Relaxed structures: ZrAs

Hydrostatic pressure was applied to ZrAs. The atoms and the lattice relaxed at each pressure.

ZrAs (P63/mmc), at 4 GPa, relaxed in r2SCAN:
{"group": "P6_3/mmc", "cell": {"a": 3.788, "c": 12.8}, "sites": [["As", "2a", 0, 0, 0], ["As", "2d", "1/3", "2/3", 0.75], ["Zr", "4f", "1/3", "2/3", 0.1168]]}

ZrAs (P63/mmc), at 4 GPa, relaxed in PBEsol:
{"group": "P6_3/mmc", "cell": {"a": 3.739, "c": 12.741}, "sites": [["As", "2a", 0, 0, 0], ["As", "2d", "1/3", "2/3", 0.75], ["Zr", "4f", "1/3", "2/3", 0.1165]]}

ZrAs (P63/mmc), at 8 GPa, relaxed in r2SCAN:
{"group": "P6_3/mmc", "cell": {"a": 3.749, "c": 12.718}, "sites": [["As", "2a", 0, 0, 0], ["As", "2d", "1/3", "2/3", 0.75], ["Zr", "4f", "1/3", "2/3", 0.1169]]}

ZrAs (P63/mmc), at 8 GPa, relaxed in PBEsol:
{"group": "P6_3/mmc", "cell": {"a": 3.703, "c": 12.662}, "sites": [["As", "2a", 0, 0, 0], ["As", "2d", "1/3", "2/3", 0.75], ["Zr", "4f", "1/3", "2/3", 0.1167]]}

ZrAs (P63/mmc), at 16 GPa, relaxed in r2SCAN:
{"group": "P6_3/mmc", "cell": {"a": 3.683, "c": 12.579}, "sites": [["As", "2a", 0, 0, 0], ["As", "2d", "1/3", "2/3", 0.75], ["Zr", "4f", "1/3", "2/3", 0.117]]}

ZrAs (P63/mmc), at 16 GPa, relaxed in PBEsol:
{"group": "P6_3/mmc", "cell": {"a": 3.639, "c": 12.529}, "sites": [["As", "2a", 0, 0, 0], ["As", "2d", "1/3", "2/3", 0.75], ["Zr", "4f", "1/3", "2/3", 0.1169]]}
